Relaxed structures: TaIrTe4

The amount of Nb in a sheet of TaIrTe4 was varied, by putting it in place of one Ta atom in cells of 36 and 24 atoms. In each cell the atoms and the in-plane lattice relaxed.

A sheet of TaIrTe4, relaxed in r2SCAN (VASP):
12
Lattice="3.8015 0 0 0 12.5971 0 0 0 17.0214" pbc="T T F"
Te 1.901 8.503 6.5
Te 1.901 2.411 6.651
Te 0 11.75 7.02
Te 0 5.458 7.155
Ta 0 9.195 8.387
Ir 0 3.101 8.466
Ir 1.901 6.717 8.523
Ta 1.901 0.623 8.602
Te 1.901 4.359 9.834
Te 1.901 10.664 9.969
Te 0 7.407 10.338
Te 0 1.315 10.489

A sheet of TaIrTe4, relaxed in PBEsol (VASP):
12
Lattice="3.737 0 0 0 12.3594 0 0 0 17.0214" pbc="T T F"
Te 1.869 8.349 6.488
Te 1.869 2.39 6.619
Te 0 11.531 6.998
Te 0 5.366 7.152
Ta 0 9.02 8.401
Ir 0 3.009 8.452
Ir 1.869 6.624 8.537
Ta 1.869 0.612 8.588
Te 1.869 4.267 9.837
Te 1.869 10.461 9.991
Te 0 7.242 10.37
Te 0 1.283 10.501

Nb substituting for Ta in a sheet of TaIrTe4, 16.7% Nb, relaxed in r2SCAN (VASP):
36
Lattice="11.3961 0 0 0 12.6026 0 0 0 17.0214" pbc="T T F"
Te 1.899 8.506 6.498
Te 5.7 8.506 6.498
Te 9.495 8.506 6.498
Te 1.899 2.417 6.659
Te 5.695 2.41 6.65
Te 9.499 2.41 6.65
Te 3.801 11.742 7.014
Te 7.597 11.749 7.019
Te 11.394 11.742 7.014
Te 0 5.462 7.157
Te 3.799 5.462 7.157
Te 7.597 5.461 7.155
Ta 0 9.192 8.386
Ta 3.799 9.192 8.386
Ta 7.597 9.196 8.386
Ir 0 3.106 8.468
Ir 3.799 3.106 8.468
Ir 7.597 3.108 8.464
Ir 1.899 6.724 8.526
Ir 5.699 6.724 8.524
Ir 9.496 6.724 8.524
Nb 1.899 0.627 8.609
Ta 5.688 0.617 8.598
Ta 9.507 0.617 8.598
Te 1.899 4.362 9.837
Te 5.701 4.364 9.834
Te 9.494 4.364 9.834
Te 1.899 10.663 9.967
Te 5.695 10.67 9.969
Te 9.5 10.67 9.969
Te -0.001 7.409 10.341
Te 3.8 7.409 10.341
Te 7.597 7.412 10.34
Te 3.807 1.328 10.493
Te 7.597 1.317 10.479
Te 11.388 1.328 10.493

Nb substituting for Ta in a sheet of TaIrTe4, 16.7% Nb, relaxed in PBEsol (VASP):
36
Lattice="11.2036 0 0 0 12.3609 0 0 0 17.0214" pbc="T T F"
Te 1.867 8.353 6.488
Te 5.602 8.351 6.488
Te 9.336 8.351 6.488
Te 1.867 2.392 6.629
Te 5.599 2.391 6.617
Te 9.34 2.391 6.617
Te 0 11.525 6.987
Te 3.734 11.525 6.987
Te 7.469 11.53 6.997
Te 0 5.369 7.152
Te 3.734 5.369 7.152
Te 7.469 5.366 7.15
Ta 0 9.022 8.403
Ta 3.734 9.022 8.403
Ta 7.469 9.021 8.403
Ir 0 3.012 8.455
Ir 3.735 3.012 8.455
Ir 7.469 3.009 8.45
Ir 1.867 6.628 8.539
Ir 5.603 6.626 8.537
Ir 9.335 6.626 8.537
Nb 1.867 0.611 8.59
Ta 5.589 0.608 8.582
Ta 9.349 0.608 8.582
Te 1.867 4.268 9.841
Te 5.605 4.269 9.838
Te 9.333 4.269 9.838
Te 1.867 10.455 9.997
Te 5.602 10.463 9.994
Te 9.337 10.463 9.994
Te 3.736 7.242 10.372
Te 7.469 7.244 10.373
Te 11.202 7.242 10.372
Te 3.736 1.288 10.501
Te 7.469 1.277 10.491
Te 11.202 1.288 10.501

Nb substituting for Ta in a sheet of TaIrTe4, 25% Nb, relaxed in r2SCAN (VASP):
24
Lattice="3.7988 12.6004 0 -7.5976 0 0 0 0 17.0214" pbc="T T F"
Te -1.899 8.506 6.492
Te 1.899 8.505 6.496
Te -5.698 2.417 6.661
Te -1.899 2.409 6.654
Te -3.803 11.743 7.016
Te 0.005 11.743 7.016
Te -3.799 5.459 7.154
Te 0 5.459 7.154
Ta -3.797 9.19 8.382
Ta -0.002 9.19 8.382
Ir -3.799 3.107 8.47
Ir 0 3.107 8.47
Ir -1.899 6.726 8.521
Ir 1.899 6.721 8.523
Nb -5.698 0.626 8.611
Ta -1.899 0.615 8.601
Te -5.698 4.362 9.838
Te -1.899 4.368 9.835
Te -1.899 10.66 9.966
Te 1.899 10.663 9.968
Te -3.799 7.407 10.337
Te 0 7.407 10.337
Te -3.789 1.327 10.493
Te -0.01 1.327 10.493

Nb substituting for Ta in a sheet of TaIrTe4, 25% Nb, relaxed in PBEsol (VASP):
24
Lattice="3.7381 12.3585 0 -7.4761 0 0 0 0 17.0214" pbc="T T F"
Te -1.869 8.349 6.477
Te 1.869 8.346 6.48
Te -5.607 2.389 6.633
Te -1.869 2.389 6.623
Te -3.741 11.524 6.998
Te 0.003 11.524 6.998
Te -3.738 5.364 7.152
Te 0 5.364 7.152
Ta -3.737 9.013 8.391
Ta -0.001 9.013 8.391
Ir -3.738 3.011 8.458
Ir 0 3.011 8.458
Ir -1.869 6.629 8.533
Ir 1.869 6.625 8.535
Nb -5.607 0.615 8.599
Ta -1.869 0.612 8.593
Te -5.607 4.269 9.84
Te -1.869 4.274 9.839
Te -1.869 10.453 9.985
Te 1.869 10.458 9.985
Te -3.738 7.243 10.368
Te 0 7.243 10.368
Te -3.733 1.289 10.506
Te -0.005 1.289 10.506
